Crystal record: Ta5VN10 (Amm2)

This crystal was modelled from Ta3N5 (Cmcm) by replacing 16.7% of the Ta by V in an ordered pattern.

The geometry is from r2SCAN (VASP, 520 eV cutoff) under symmetry constraints. Single-point runs followed with the hybrid HSE06 (VASP). Values from PBEsol (VASP) follow a separate relaxation.

Computing times, on virtual CPUs of a shared AMD EPYC server
Method | k-points | One run
r2SCAN (VASP) | 9×9×3 | 4.2 min on 6 CPUs
PBEsol (VASP) | 9×9×3 | 3.5 min on 4 CPUs
rMS-RPBEl (VASP) | 9×9×3 | 13 min on 2 CPUs
HSE06 (VASP) | 5×5×2 | 62 min on 16 CPUs
One run is the wall time to compute the 16-atom cell from scratch, at fixed geometry with those k-points, plus any analysis of its bands, orbitals and charges, which differs between methods. Semilocal runs correct the energies, forces and stresses of HSE06 (VASP) for a coarse k-mesh, and a single run's time leaves them out.

A machine-learned potential finds that this structure, once disturbed, distorts and gains at least 12 meV per atom. The HSE06 k-mesh is coarse, which can put its gap about 0.05 eV off.

Orthorhombic, Amm2 (No. 38), with a = 10.131 Å, b = 3.862 Å, c = 10.199 Å
N 2b (1/2, 0, 0.7529), 2a (0, 0, 0.2384), 4c (0.3762, 0, 0.0501), 4c (0.1346, 0, 0.9541), 4c (0.3328, 0, 0.3077), 4c (0.1805, 0, 0.6936)
V 2b (1/2, 0, 0.1910)
Ta 2a (0, 0, 0.8067), 4c (0.1942, 0, 0.1354), 4c (0.3185, 0, 0.8646)

Ta has 6 N at 1.95 to 2.25 Å; V has 6 N at 1.91 to 2.07 Å.

Band gap (eV): r2SCAN gives 0.56, HSE06 gives 1.26, PBEsol gives 0.28
Formation energy (eV/atom): r2SCAN gives −1.170, PBEsol gives −1.053
Volume per atom (Å³): r2SCAN gives 12.47, PBEsol gives 12.33
Harmonic-mean electron mass (m_e): r2SCAN gives 0.610
Harmonic-mean hole mass (m_e): r2SCAN gives 0.51

In r2SCAN the gap is indirect; the valence edge is mainly N p; the conduction edge is mainly V d.

At 0 K, the machine-learned potential MACE-MPA-0 finds no imaginary vibration in a supercell of 64 atoms.